Relaxed structures: Sn5Si7

One point defect at a time was put into Sn5Si7: Si vacancy (site 3 of 7); Si vacancy (site 4 of 7); Si vacancy (site 5 of 7). The perfect cell has 24 atoms. Its lattice was held, and the atoms relaxed.

Sn5Si7 (Pmm2), relaxed in r2SCAN (our DFT code):
{"group": "Pmm2", "cell": {"a": 4.16, "b": 4.163, "c": 17.858}, "sites": [["Si", "1a", 0, 0, 0.4971], ["Si", "1b", 0, 0.5, 0.4263], ["Si", "1b", 0, 0.5, 0.7398], ["Si", "1c", 0.5, 0, 0.9124], ["Si", "1d", 0.5, 0.5, 0.3552], ["Si", "1d", 0.5, 0.5, 0.6695], ["Si", "1d", 0.5, 0.5, 0.9829], ["Sn", "1a", 0, 0, 0.1691], ["Sn", "1a", 0, 0, 0.8261], ["Sn", "1b", 0, 0.5, 0.0687], ["Sn", "1c", 0.5, 0, 0.2697], ["Sn", "1c", 0.5, 0, 0.5833]]}

Sn5Si7 (Pmm2), relaxed in PBEsol (our DFT code):
{"group": "Pmm2", "cell": {"a": 4.149, "b": 4.155, "c": 17.741}, "sites": [["Si", "1a", 0, 0, 0.4968], ["Si", "1b", 0, 0.5, 0.4267], ["Si", "1b", 0, 0.5, 0.7394], ["Si", "1c", 0.5, 0, 0.9123], ["Si", "1d", 0.5, 0.5, 0.3561], ["Si", "1d", 0.5, 0.5, 0.6695], ["Si", "1d", 0.5, 0.5, 0.9823], ["Sn", "1a", 0, 0, 0.1692], ["Sn", "1a", 0, 0, 0.8256], ["Sn", "1b", 0, 0.5, 0.0684], ["Sn", "1c", 0.5, 0, 0.2705], ["Sn", "1c", 0.5, 0, 0.5832]]}

Sn5Si7 (Pmm2), relaxed in LDA (CP2K):
{"group": "Pmm2", "cell": {"a": 4.105, "b": 4.108, "c": 17.487}, "sites": [["Si", "1a", 0, 0, 0.497], ["Si", "1b", 0, 0.5, 0.4256], ["Si", "1b", 0, 0.5, 0.7404], ["Si", "1c", 0.5, 0, 0.9129], ["Si", "1d", 0.5, 0.5, 0.3539], ["Si", "1d", 0.5, 0.5, 0.6693], ["Si", "1d", 0.5, 0.5, 0.9841], ["Sn", "1a", 0, 0, 0.169], ["Sn", "1a", 0, 0, 0.8265], ["Sn", "1b", 0, 0.5, 0.0699], ["Sn", "1c", 0.5, 0, 0.2683], ["Sn", "1c", 0.5, 0, 0.5831]]}

A neutral Si vacancy (site 3 of 7) in Sn5Si7 (Pmm2), 24-atom cell, spin-polarized, relaxed in r2SCAN (our DFT code):
23
Lattice="-4.1599 4.1631 0 -4.1599 -4.1631 0 4.1599 0 17.858" pbc="T T T"
Sn -4.16 -2.079 1.233
Sn -4.16 2.079 1.233
Sn 0 0 3.041
Sn -4.16 0 3.077
Sn -6.255 0 4.927
Sn -2.065 0 4.927
Si -2.08 -2.082 6.508
Si -2.08 2.082 6.508
Si -4.16 -1.984 7.761
Si -4.16 1.984 7.761
Si -4.16 0 8.984
Sn -1.819 0 10.243
Sn 1.819 0 10.243
Si -2.08 -2.082 11.84
Si -2.08 2.082 11.84
Si 0 -2.125 13.116
Si 0 2.125 13.116
Sn 0 0 14.649
Sn -4.16 0 14.712
Si -2.069 0 16.252
Si 2.069 0 16.252
Si -2.08 -2.082 17.529
Si -2.08 2.082 17.529

A neutral Si vacancy (site 3 of 7) in Sn5Si7 (Pmm2), 24-atom cell, spin-polarized, relaxed in PBEsol (our DFT code):
23
Lattice="-4.1486 4.1553 0 -4.1486 -4.1553 0 4.1486 0 17.7409" pbc="T T T"
Sn -4.149 -2.114 1.226
Sn -4.149 2.114 1.226
Sn -4.149 0 3.057
Sn 0 0 3.133
Sn -6.181 0 5.017
Sn -2.117 0 5.017
Si -2.074 -2.078 6.601
Si -2.074 2.078 6.601
Si -4.149 -2.101 7.889
Si -4.149 2.101 7.889
Si -4.149 0 8.939
Sn -1.722 0 10.027
Sn 1.722 0 10.027
Si -2.074 -2.078 11.66
Si -2.074 2.078 11.66
Si 0 -2.144 12.932
Si 0 2.144 12.932
Sn 0 0 14.453
Sn -4.149 0 14.57
Si -2.046 0 16.098
Si 2.046 0 16.098
Si -2.074 -2.078 17.383
Si -2.074 2.078 17.383

A neutral Si vacancy (site 3 of 7) in Sn5Si7 (Pmm2), 24-atom cell, spin-polarized, relaxed in LDA (CP2K):
23
Lattice="-4.1049 4.1081 0 -4.1049 -4.1081 0 4.1049 0 17.4867" pbc="T T T"
Sn -4.105 -2.067 1.241
Sn -4.105 2.067 1.241
Sn -4.105 0 3.01
Sn 0 0 3.026
Sn -6.146 0 4.833
Sn -2.064 0 4.833
Si -2.052 -2.054 6.386
Si -2.052 2.054 6.386
Si -4.105 -2.021 7.652
Si -4.105 2.021 7.652
Si -4.105 0 8.788
Sn -1.764 0 9.969
Sn 1.764 0 9.969
Si -2.052 -2.054 11.547
Si -2.052 2.054 11.547
Si 0 -2.109 12.82
Si 0 2.109 12.82
Sn 0 0 14.318
Sn -4.105 0 14.407
Si -2.034 0 15.912
Si 2.034 0 15.912
Si -2.052 -2.054 17.187
Si -2.052 2.054 17.187

A neutral Si vacancy (site 4 of 7) in Sn5Si7 (Pmm2), 24-atom cell, spin-polarized, relaxed in r2SCAN (our DFT code):
23
Lattice="-4.1599 4.1631 0 -4.1599 -4.1631 0 4.1599 0 17.858" pbc="T T T"
Sn -4.16 2.082 1.08
Sn -4.16 -2.082 1.183
Sn -4.16 0.033 2.968
Sn 0 -0.033 2.968
Sn -6.24 0 4.841
Sn -2.08 0 4.841
Si -2.084 -2.082 6.402
Si -2.076 2.082 6.402
Si -4.16 -2.082 7.712
Si -4.16 2.082 7.705
Si -4.16 0.01 9.002
Si 0 -0.01 9.002
Sn -2.08 0 10.596
Sn 2.08 0 10.596
Si -2.115 -2.082 12.187
Si -2.045 2.082 12.187
Si 0 -2.082 13.189
Sn -4.16 -0.23 14.507
Sn 0 0.23 14.507
Si -2.08 0 16.131
Si 2.08 0 16.131
Si -2.025 -2.082 17.41
Si -2.135 2.082 17.41

A neutral Si vacancy (site 4 of 7) in Sn5Si7 (Pmm2), 24-atom cell, spin-polarized, relaxed in PBEsol (our DFT code):
23
Lattice="-4.1486 4.1553 0 -4.1486 -4.1553 0 4.1486 0 17.7409" pbc="T T T"
Sn -4.149 2.078 0.961
Sn -4.149 -2.078 1.139
Sn 0 -0.064 2.943
Sn -4.149 0.064 2.943
Sn -6.223 0 4.845
Sn -2.074 0 4.845
Si -2.087 -2.078 6.418
Si -2.061 2.078 6.418
Si -4.149 -2.078 7.742
Si -4.149 2.078 7.704
Si -4.149 0.024 9.013
Si 0 -0.024 9.013
Sn -2.074 0 10.61
Sn 2.074 0 10.61
Si -2.204 -2.078 12.237
Si -1.945 2.078 12.237
Si 0 -2.078 13.066
Sn -4.149 -0.322 14.272
Sn 0 0.322 14.272
Si -2.074 0 15.922
Si 2.074 0 15.922
Si -1.99 -2.078 17.194
Si -2.158 2.078 17.194

A neutral Si vacancy (site 4 of 7) in Sn5Si7 (Pmm2), 24-atom cell, spin-polarized, relaxed in LDA (CP2K):
23
Lattice="-4.1049 4.1081 0 -4.1049 -4.1081 0 4.1049 0 17.4867" pbc="T T T"
Sn -4.105 2.054 1.047
Sn -4.105 -2.054 1.175
Sn -4.105 0.039 2.893
Sn 0 -0.039 2.893
Sn -6.157 0 4.719
Sn -2.052 0 4.719
Si -2.061 -2.054 6.255
Si -2.044 2.054 6.255
Si -4.105 2.054 7.542
Si -4.105 -2.054 7.566
Si -4.105 0.018 8.841
Si 0 -0.018 8.841
Sn -2.052 0 10.405
Sn 2.052 0 10.405
Si -2.139 -2.054 11.985
Si -1.966 2.054 11.985
Si 0 -2.054 12.909
Sn -4.105 -0.259 14.172
Sn 0 0.259 14.172
Si -2.052 0 15.769
Si 2.052 0 15.769
Si -1.987 -2.054 17.042
Si -2.118 2.054 17.042

A neutral Si vacancy (site 5 of 7) in Sn5Si7 (Pmm2), 24-atom cell, relaxed in r2SCAN (our DFT code):
23
Lattice="-4.1599 4.1631 0 -4.1599 -4.1631 0 4.1599 0 17.858" pbc="T T T"
Sn -4.164 -2.082 1.176
Sn -4.156 2.082 1.176
Sn -4.16 0 3.006
Sn 0 0 3.006
Sn -6.24 0.017 4.879
Sn -2.08 -0.017 4.879
Si -2.08 2.082 6.407
Si -2.08 -2.082 6.467
Si -4.202 -2.082 7.739
Si -4.118 2.082 7.739
Si -4.16 0 9.028
Si 0 0 9.028
Sn -2.08 -0.207 10.635
Sn 2.08 0.207 10.635
Si -2.08 2.082 11.976
Si -0.026 -2.082 12.996
Si 0.026 2.082 12.996
Sn -4.16 0 14.577
Sn 0 0 14.577
Si -2.08 0.009 16.18
Si 2.08 -0.009 16.18
Si -2.08 -2.082 17.457
Si -2.08 2.082 17.462

A neutral Si vacancy (site 5 of 7) in Sn5Si7 (Pmm2), 24-atom cell, relaxed in PBEsol (our DFT code):
23
Lattice="-4.1486 4.1553 0 -4.1486 -4.1553 0 4.1486 0 17.7409" pbc="T T T"
Sn -4.167 -2.078 1.125
Sn -4.13 2.078 1.125
Sn -4.149 0 2.996
Sn 0 0 2.996
Sn -6.223 0.029 4.9
Sn -2.074 -0.029 4.9
Si -2.074 2.078 6.414
Si -2.074 -2.078 6.516
Si -4.207 -2.078 7.768
Si -4.09 2.078 7.768
Si -4.149 0 9.048
Si 0 0 9.048
Sn -2.074 -0.283 10.675
Sn 2.074 0.283 10.675
Si -2.074 2.078 11.934
Si -0.125 -2.078 12.773
Si 0.125 2.078 12.773
Sn -4.149 0 14.389
Sn 0 0 14.389
Si -2.074 0.027 15.997
Si 2.074 -0.027 15.997
Si -2.074 -2.078 17.252
Si -2.074 2.078 17.299

A neutral Si vacancy (site 5 of 7) in Sn5Si7 (Pmm2), 24-atom cell, relaxed in LDA (CP2K):
23
Lattice="-4.1049 4.1081 0 -4.1049 -4.1081 0 4.1049 0 17.4867" pbc="T T T"
Sn -4.115 -2.054 1.166
Sn -4.095 2.054 1.166
Sn -4.105 0 2.941
Sn 0 0 2.941
Sn -6.157 0.023 4.763
Sn -2.052 -0.023 4.763
Si -2.052 -2.054 6.337
Si -2.052 2.054 6.255
Si -4.156 -2.054 7.59
Si -4.054 2.054 7.59
Si -4.105 0 8.871
Si 0 0 8.871
Sn -2.052 -0.237 10.451
Sn 2.052 0.237 10.451
Si -2.052 2.054 11.734
Si -0.076 -2.054 12.683
Si 0.076 2.054 12.683
Sn -4.105 0 14.254
Sn 0 0 14.254
Si -2.052 0.018 15.826
Si 2.052 -0.018 15.826
Si -2.052 -2.054 17.089
Si -2.052 2.054 17.115
